Trigonal Ta3TiV6W2 from first principles

Ta3TiV6W2 was derived from Ta2V3W (R-3m) by replacing 25% of the Ta by Ti in an ordered pattern.

r2SCAN: meta-GGA DFT, gave the structure
HSE06: hybrid DFT, relaxed for itself
PET-OMAD-S: machine-learned potential, relaxed for itself
HSE12s: hybrid DFT, relaxed for itself

Computing times, on virtual CPUs of a shared AMD EPYC server
Method | k-points | One run
r2SCAN | 7×7×7 | 2.1 min on 1 CPU
r2SCAN+SOC | 7×7×7 | 3 min on 2 CPUs
HSE06 | 7×7×7 | 2.1 min on 12 CPUs
HSE12s | 7×7×7 | 87 s on 12 CPUs
PET-OMAD-S | n/a | under 1 s on 1 CPU
One run is the wall time to compute the 12-atom cell from scratch, at fixed geometry with those k-points, plus any analysis of its bands, orbitals and charges, which differs between methods.

HSE06 tends to make a metal's bands too wide and its moments too large, so a GGA is often nearer to measurement. HSE12s tends to make a metal's bands too wide and its moments too large, so a GGA is often nearer to measurement. HSE12s is a refit of the screened hybrid HSE06, with more exact exchange of half the range. The density of states is a broadened average over interpolated bands, and can be 20% or more from the value at the Fermi level itself.

data_Ta3TiV6W2
_symmetry_space_group_name_H-M 'R3m'
_symmetry_Int_Tables_number 160
_cell_length_a 5.064
_cell_length_b 5.064
_cell_length_c 24.986
_cell_angle_alpha 90
_cell_angle_beta 90
_cell_angle_gamma 120
loop_
_atom_site_label
_atom_site_fract_x
_atom_site_fract_y
_atom_site_fract_z
V1 0.5002 0.0004 0.2498
V2 0.1668 0.3335 0.0835
Ti1 0 0 0.8124
Ta1 0 0 0.3122
Ta2 0 0 0.6876
Ta3 0 0 0.188
W1 0 0 0
W2 0 0 0.4999

Property | r2SCAN | HSE06 | PET-OMAD-S | HSE12s
Formation energy (eV/atom) | −0.113 | −0.153 | −0.070 | n/a
Volume per atom (Å³) | 15.41 | 15.26 | 15.14 | 15.20
Bulk modulus (GPa) | n/a | n/a | 188 | n/a
Density of states within 0.4 eV of E_F (states/eV per atom) | 1.07 | 0.85 | n/a | 0.87

It has no band gap in r2SCAN. It has none in HSE06 or HSE12s either.

At 0 K, PBEsol in a DFT program finds no imaginary vibration at the zone centre.